Crystal record: BaTiPt4 (F-43m)

BaTiPt4 was built from BaZrPt4 (F-43m; itself made from PrAl2 by substitution) by replacing Zr by Ti.

VASP relaxed the cell in PBEsol, with PBE PAW potentials (Ti_sv, Ba_sv, Pt), a 450 eV cutoff, Gaussian smearing of 0.1 eV. A copy was also relaxed with the machine-learned potential PET-OMat-S.

Computing times, on virtual CPUs of a shared server
Method | k-points | One run
PBEsol (VASP) | 8×8×8 | 2.2 min on 1 CPU
PET-OMat-S | n/a | under 1 s on 1 CPU
One run is the wall time to compute the 6-atom cell from scratch, at fixed geometry with those k-points, plus any analysis of its bands, orbitals and charges, which differs between methods.

A machine-learned potential finds that this structure, once disturbed, distorts and gains at least 229 meV per atom. The density of states is a broadened average over interpolated bands, and can be 20% or more from the value at the Fermi level itself. The orbitals' densities at the program's own Fermi level add up to more than the PBEsol density of states. Two such values in three are over 10% too low, and some by half.

The crystal is cubic (F-43m). Its primitive cell in JSON:
{"lattice_angstrom": [[0.0, 3.816, 3.816], [3.816, 0.0, 3.816], [3.816, 3.816, 0.0]], "species": ["Ti", "Ba", "Pt", "Pt", "Pt", "Pt"], "fractional": [[0.75, 0.75, 0.75], [0.0, 0.0, 0.0], [0.3755, 0.8735, 0.3755], [0.3755, 0.3755, 0.8735], [0.8735, 0.3755, 0.3755], [0.3755, 0.3755, 0.3755]]}

Property | Method and value
Formation energy (eV/atom) | PBEsol gives −0.339, PET-OMat-S gives −0.368
Volume per atom (Å³) | PBEsol gives 18.52, PET-OMat-S gives 19.43
Density of states at E_F (states/eV per atom) | PBEsol gives 0.83

It has no band gap in PBEsol, and the states at the Fermi level are mainly Ti d and Pt d.

At 0 K, PET-OMat-S finds it unstable, with imaginary vibration at the zone centre (down to 82i cm⁻¹).